Relaxed structures: Sc3FeO6

In Sc3FeO6, the spins of the Fe atoms were started parallel, alternating in sign from one plane of Fe to the next, or absent. The atoms, the lattice and the sizes of the moments relaxed in each state.

Sc3FeO6 (Cmc21), spins ferromagnetic, relaxed in r2SCAN (VASP):
{"group": "Cmc2_1", "cell": {"a": 8.302, "b": 10.417, "c": 5.158}, "sites": [["Fe", "4a", 0, 0.3069, 0.4367], ["O", "4a", 0, 0.2828, 0.7952], ["O", "4a", 0, 0.4646, 0.2531], ["O", "8b", 0.162, 0.0226, 0.7391], ["O", "8b", 0.1642, 0.2304, 0.242], ["Sc", "4a", 0, 0.0999, 0.0152], ["Sc", "8b", 0.1924, 0.3963, 0.9596]]}

Sc3FeO6 (Cmc21), spins ferromagnetic, relaxed in PBEsol (VASP):
{"group": "Cmc2_1", "cell": {"a": 8.246, "b": 10.34, "c": 5.128}, "sites": [["Fe", "4a", 0, 0.3068, 0.4373], ["O", "4a", 0, 0.2818, 0.7964], ["O", "4a", 0, 0.4659, 0.2538], ["O", "8b", 0.1618, 0.0223, 0.7393], ["O", "8b", 0.165, 0.2308, 0.241], ["Sc", "4a", 0, 0.0996, 0.017], ["Sc", "8b", 0.1919, 0.3969, 0.9583]]}

Sc3FeO6 (Cmc21), spins alternating (001) planes, relaxed in r2SCAN (VASP):
{"group": "Cmc2_1", "cell": {"a": 8.303, "b": 10.398, "c": 5.158}, "sites": [["Fe", "4a", 0, 0.1901, 0.9378], ["O", "4a", 0, 0.0341, 0.7452], ["O", "4a", 0, 0.2181, 0.2952], ["O", "8b", 0.162, 0.4776, 0.2399], ["O", "8b", 0.1636, 0.2685, 0.744], ["Sc", "4a", 0, 0.4, 0.5162], ["Sc", "8b", 0.1928, 0.1043, 0.4596]]}

Sc3FeO6 (Cmc21), spins alternating (001) planes, relaxed in PBEsol (VASP):
{"group": "Cmc2_1", "cell": {"a": 8.25, "b": 10.297, "c": 5.127}, "sites": [["Fe", "4a", 0, 0.3137, 0.4398], ["O", "4a", 0, 0.2801, 0.7964], ["O", "4a", 0, 0.4692, 0.2373], ["O", "8b", 0.1618, 0.0217, 0.7406], ["O", "8b", 0.1636, 0.2335, 0.2456], ["Sc", "4a", 0, 0.0998, 0.019], ["Sc", "8b", 0.1928, 0.3957, 0.9583]]}

Sc3FeO6 (Cmc21), no spin, relaxed in r2SCAN (VASP):
{"group": "Cmc2_1", "cell": {"a": 8.26, "b": 10.323, "c": 5.157}, "sites": [["Fe", "4a", 0, 0.305, 0.4387], ["O", "4a", 0, 0.2852, 0.7855], ["O", "4a", 0, 0.4587, 0.2525], ["O", "8b", 0.1593, 0.2349, 0.2382], ["O", "8b", 0.1612, 0.021, 0.7411], ["Sc", "4a", 0, 0.0999, 0.0176], ["Sc", "8b", 0.1928, 0.3963, 0.9644]]}

Sc3FeO6 (Cmc21), no spin, relaxed in PBEsol (VASP):
{"group": "Cmc2_1", "cell": {"a": 8.201, "b": 10.209, "c": 5.13}, "sites": [["Fe", "4a", 0, 0.3072, 0.4408], ["O", "4a", 0, 0.2833, 0.784], ["O", "4a", 0, 0.4636, 0.2527], ["O", "8b", 0.1591, 0.2371, 0.2379], ["O", "8b", 0.1608, 0.0205, 0.7413], ["Sc", "4a", 0, 0.0994, 0.0198], ["Sc", "8b", 0.192, 0.3977, 0.9629]]}
